Relaxed structures: Ti2RhPtAl2

In Ti2RhPtAl2, every Al atom was replaced by Zn, Ge or Pb. Each began in the structure of Ti2RhPtAl2, and the atoms and the lattice relaxed within its symmetry.

Ti2RhPtAl2 (P-6m2), relaxed in rev-vdW-DF2 (VASP):
{"group": "P-6m2", "cell": {"a": 4.435, "c": 5.252}, "sites": [["Al", "1b", 0, 0, 0.5], ["Al", "1c", "1/3", "2/3", 0], ["Pt", "1d", "1/3", "2/3", 0.5], ["Rh", "1a", 0, 0, 0], ["Ti", "2i", "2/3", "1/3", 0.2427]]}

Ti2RhPtAl2 (P-6m2), relaxed in OFR2 (VASP):
{"group": "P-6m2", "cell": {"a": 4.406, "c": 5.266}, "sites": [["Al", "1b", 0, 0, 0.5], ["Al", "1c", "1/3", "2/3", 0], ["Pt", "1d", "1/3", "2/3", 0.5], ["Rh", "1a", 0, 0, 0], ["Ti", "2i", "2/3", "1/3", 0.2434]]}

Ti2RhPtZn2 (P-6m2), relaxed in rev-vdW-DF2 (VASP):
{"group": "P-6m2", "cell": {"a": 4.391, "c": 5.255}, "sites": [["Pt", "1d", "1/3", "2/3", 0.5], ["Rh", "1a", 0, 0, 0], ["Ti", "2i", "2/3", "1/3", 0.2462], ["Zn", "1b", 0, 0, 0.5], ["Zn", "1c", "1/3", "2/3", 0]]}

Ti2RhPtZn2 (P-6m2), relaxed in r2SCAN (our DFT code):
{"group": "P-6m2", "cell": {"a": 4.378, "c": 5.261}, "sites": [["Pt", "1d", "1/3", "2/3", 0.5], ["Rh", "1a", 0, 0, 0], ["Ti", "2i", "2/3", "1/3", 0.2464], ["Zn", "1b", 0, 0, 0.5], ["Zn", "1c", "1/3", "2/3", 0]]}

Ti2RhPtZn2 (P-6m2), relaxed in OFR2 (VASP):
{"group": "P-6m2", "cell": {"a": 4.361, "c": 5.244}, "sites": [["Pt", "1d", "1/3", "2/3", 0.5], ["Rh", "1a", 0, 0, 0], ["Ti", "2i", "2/3", "1/3", 0.2464], ["Zn", "1b", 0, 0, 0.5], ["Zn", "1c", "1/3", "2/3", 0]]}

Ti2RhPtZn2 (P-6m2), relaxed in HSE06 (our DFT code):
{"group": "P-6m2", "cell": {"a": 4.394, "c": 5.238}, "sites": [["Pt", "1d", "1/3", "2/3", 0.5], ["Rh", "1a", 0, 0, 0], ["Ti", "2i", "2/3", "1/3", 0.2468], ["Zn", "1b", 0, 0, 0.5], ["Zn", "1c", "1/3", "2/3", 0]]}

Ti2RhPtGe2 (P-6m2), relaxed in rev-vdW-DF2 (VASP):
{"group": "P-6m2", "cell": {"a": 4.364, "c": 5.489}, "sites": [["Ge", "1b", 0, 0, 0.5], ["Ge", "1c", "1/3", "2/3", 0], ["Pt", "1d", "1/3", "2/3", 0.5], ["Rh", "1a", 0, 0, 0], ["Ti", "2i", "2/3", "1/3", 0.2434]]}

Ti2RhPtGe2 (P-6m2), relaxed in r2SCAN (our DFT code):
{"group": "P-6m2", "cell": {"a": 4.346, "c": 5.491}, "sites": [["Ge", "1b", 0, 0, 0.5], ["Ge", "1c", "1/3", "2/3", 0], ["Pt", "1d", "1/3", "2/3", 0.5], ["Rh", "1a", 0, 0, 0], ["Ti", "2i", "2/3", "1/3", 0.2432]]}

Ti2RhPtGe2 (P-6m2), relaxed in OFR2 (VASP):
{"group": "P-6m2", "cell": {"a": 4.333, "c": 5.462}, "sites": [["Ge", "1b", 0, 0, 0.5], ["Ge", "1c", "1/3", "2/3", 0], ["Pt", "1d", "1/3", "2/3", 0.5], ["Rh", "1a", 0, 0, 0], ["Ti", "2i", "2/3", "1/3", 0.2434]]}

Ti2RhPtGe2 (P-6m2), relaxed in HSE06 (our DFT code):
{"group": "P-6m2", "cell": {"a": 4.332, "c": 5.479}, "sites": [["Ge", "1b", 0, 0, 0.5], ["Ge", "1c", "1/3", "2/3", 0], ["Pt", "1d", "1/3", "2/3", 0.5], ["Rh", "1a", 0, 0, 0], ["Ti", "2i", "2/3", "1/3", 0.2419]]}

Ti2RhPtPb2 (P-6m2), relaxed in rev-vdW-DF2 (VASP):
{"group": "P-6m2", "cell": {"a": 4.667, "c": 5.759}, "sites": [["Pb", "1b", 0, 0, 0.5], ["Pb", "1c", "1/3", "2/3", 0], ["Pt", "1d", "1/3", "2/3", 0.5], ["Rh", "1a", 0, 0, 0], ["Ti", "2i", "2/3", "1/3", 0.2407]]}

Ti2RhPtPb2 (P-6m2), relaxed in r2SCAN (our DFT code):
{"group": "P-6m2", "cell": {"a": 4.666, "c": 5.761}, "sites": [["Pb", "1b", 0, 0, 0.5], ["Pb", "1c", "1/3", "2/3", 0], ["Pt", "1d", "1/3", "2/3", 0.5], ["Rh", "1a", 0, 0, 0], ["Ti", "2i", "2/3", "1/3", 0.2392]]}

Ti2RhPtPb2 (P-6m2), relaxed in OFR2 (VASP):
{"group": "P-6m2", "cell": {"a": 4.645, "c": 5.727}, "sites": [["Pb", "1b", 0, 0, 0.5], ["Pb", "1c", "1/3", "2/3", 0], ["Pt", "1d", "1/3", "2/3", 0.5], ["Rh", "1a", 0, 0, 0], ["Ti", "2i", "2/3", "1/3", 0.2403]]}

Ti2RhPtPb2 (P-6m2), relaxed in HSE06 (our DFT code):
{"group": "P-6m2", "cell": {"a": 4.649, "c": 5.767}, "sites": [["Pb", "1b", 0, 0, 0.5], ["Pb", "1c", "1/3", "2/3", 0], ["Pt", "1d", "1/3", "2/3", 0.5], ["Rh", "1a", 0, 0, 0], ["Ti", "2i", "2/3", "1/3", 0.2273]]}

Ti2RhPtPb2 (P-6m2), held on the lattice of Ti2RhPtAl2, relaxed in PBEsol (our DFT code):
{"group": "P-6m2", "cell": {"a": 4.412, "c": 5.223}, "sites": [["Pb", "1b", 0, 0, 0.5], ["Pb", "1c", "1/3", "2/3", 0], ["Pt", "1d", "1/3", "2/3", 0.5], ["Rh", "1a", 0, 0, 0], ["Ti", "2i", "2/3", "1/3", 0.2446]]}

Ti2RhPtPb2 (P-6m2), held on the lattice of Ti2RhPtAl2, relaxed in rev-vdW-DF2 (VASP):
{"group": "P-6m2", "cell": {"a": 4.435, "c": 5.252}, "sites": [["Pb", "1b", 0, 0, 0.5], ["Pb", "1c", "1/3", "2/3", 0], ["Pt", "1d", "1/3", "2/3", 0.5], ["Rh", "1a", 0, 0, 0], ["Ti", "2i", "2/3", "1/3", 0.2444]]}

Ti2RhPtPb2 (P-6m2), held on the lattice of Ti2RhPtAl2, relaxed in r2SCAN (our DFT code):
{"group": "P-6m2", "cell": {"a": 4.425, "c": 5.277}, "sites": [["Pb", "1b", 0, 0, 0.5], ["Pb", "1c", "1/3", "2/3", 0], ["Pt", "1d", "1/3", "2/3", 0.5], ["Rh", "1a", 0, 0, 0], ["Ti", "2i", "2/3", "1/3", 0.2443]]}

Ti2RhPtPb2 (P-6m2), held on the lattice of Ti2RhPtAl2, relaxed in OFR2 (VASP):
{"group": "P-6m2", "cell": {"a": 4.406, "c": 5.266}, "sites": [["Pb", "1b", 0, 0, 0.5], ["Pb", "1c", "1/3", "2/3", 0], ["Pt", "1d", "1/3", "2/3", 0.5], ["Rh", "1a", 0, 0, 0], ["Ti", "2i", "2/3", "1/3", 0.2444]]}

Ti2RhPtPb2 (P-6m2), held on the lattice of Ti2RhPtAl2, relaxed in HSE06 (our DFT code):
{"group": "P-6m2", "cell": {"a": 4.431, "c": 5.227}, "sites": [["Pb", "1b", 0, 0, 0.5], ["Pb", "1c", "1/3", "2/3", 0], ["Pt", "1d", "1/3", "2/3", 0.5], ["Rh", "1a", 0, 0, 0], ["Ti", "2i", "2/3", "1/3", 0.2437]]}
